Relaxed structures: AuAgSn2

Films of AuAgSn2 with (010) faces were cut to different thicknesses. Each has the bulk's composition, and bare surfaces. Indices refer to the conventional cell of the ordered crystal (P21/m). The in-plane lattice was held at the bulk's, and all atoms relaxed.

The (010) surface of AuAgSn2 (P21/m), 4.3 Å film, relaxed in PBEsol:
8
Lattice="7.5067 0.0008 0 -1.9807 5.3086 0 0 0 15.1512" pbc="T T F"
Sn 6.639 1.997 5.963
Sn 3.438 1.435 6.748
Au -0.128 4.525 6.835
Ag 4.648 3.946 6.894
Au 5.654 0.784 8.316
Ag 0.878 1.364 8.257
Sn 2.088 3.874 8.403
Sn -1.113 3.313 9.188

The (010) surface of AuAgSn2 (P21/m), 6.5 Å film, relaxed in PBEsol:
12
Lattice="7.5067 0.0008 0 -1.9807 5.3086 0 0 0 17.3025" pbc="T T F"
Sn -0.048 1.559 6.293
Ag 3.674 4.403 6.581
Au -0.061 4.397 6.656
Sn 3.719 1.446 6.75
Ag 1.49 1.014 8.651
Au 5.957 0.988 8.651
Sn 1.81 3.733 8.651
Sn 5.582 3.704 8.651
Sn 3.719 1.446 10.552
Au -0.061 4.397 10.646
Ag 3.674 4.403 10.722
Sn -0.048 1.559 11.009
